Crystal record: CrFePd2Pt4 (P4/mmm)

This crystal was built from CrPt3 (Pm-3m) by making a 1 + 1 superlattice of Cr and Fe (110) planes, then replacing 33.3% of the Pt by Pd in an ordered pattern.

Method
Structure relaxed by r2SCAN in the program VASP. Relaxed separately: PBEsol (VASP) and the machine-learned potential MACE-MPA-0.

Computing times, on virtual CPUs of a shared Intel Xeon server
Method | k-points | One run
r2SCAN (VASP) | 10×7×7 | not given
PBEsol (VASP) | 10×7×7 | not given
MS-PBEl (VASP) | 10×7×7 | not given
MACE-MPA-0 | n/a | under 1 s on 1 CPU
PBEsol+DMFT (w2dynamics) | 10×6×6 | 12 min on 8 CPUs
One run is the wall time to compute the 8-atom cell from scratch, at fixed geometry with those k-points, plus any analysis of its bands, orbitals and charges, which differs between methods. DMFT's k-points and times are for primitive cells, which can have fewer atoms, and one run covers its bands and all the iterations of its loop.

r2SCAN tends to overstate a metal's moments. Bulk CrFePd2Pt4 was computed with parallel spins. At its relaxed geometry under PBEsol, one antiparallel start ends about 60 meV per magnetic atom higher, and no other order was tried.

Properties
Property | r2SCAN | PBEsol | MACE-MPA-0
Formation energy (eV/atom) | −0.267 | −0.161 | −0.203
Spin moment per atom (μB) | 1.01 | 0.89 | n/a
Volume per atom (Å³) | 14.70 | 14.26 | 14.97
Bulk modulus (GPa) | n/a | n/a | 216

It has no band gap in r2SCAN, and the states at the Fermi level are mainly Pt d, Pd d and Cr d. Dynamical mean-field theory (PBEsol+DMFT in w2dynamics; U = 4.5 eV and J = 0.7 eV on Cr d; U = 6.6 eV and J = 0.82 eV on Fe d; U = 5.1 eV and J = 0.7 eV on Pd d) describes the paramagnet at 600 K. Such results depend on U and J. The paramagnet is a bad metal, in which d electrons of Fe and Cr scatter too strongly to form quasiparticles, so it has no mass enhancement. It has unscreened d moments of up to 3.7 μB.

Stability
At 0 K, MACE-MPA-0 finds no imaginary vibration in a supercell of 64 atoms. Its r2SCAN energy of mixing from CrFePt6 and CrFePd6 in the P4/mmm structure is −15 meV/atom.

Structure
The crystal is tetragonal (P4/mmm). Its primitive cell in JSON:
{"lattice_angstrom": [[-3.8916, 0.0, 0.0], [0.0, -3.887, 3.887], [0.0, 3.887, 3.887]], "species": ["Fe", "Cr", "Pt", "Pt", "Pt", "Pt", "Pd", "Pd"], "fractional": [[0.0, 0.0, 0.0], [0.0, 0.5, 0.5], [0.5, 0.2485, 0.2485], [0.5, 0.7515, 0.7515], [0.5, 0.7515, 0.2485], [0.5, 0.2485, 0.7515], [0.0, 0.5, 0.0], [0.0, 0.0, 0.5]]}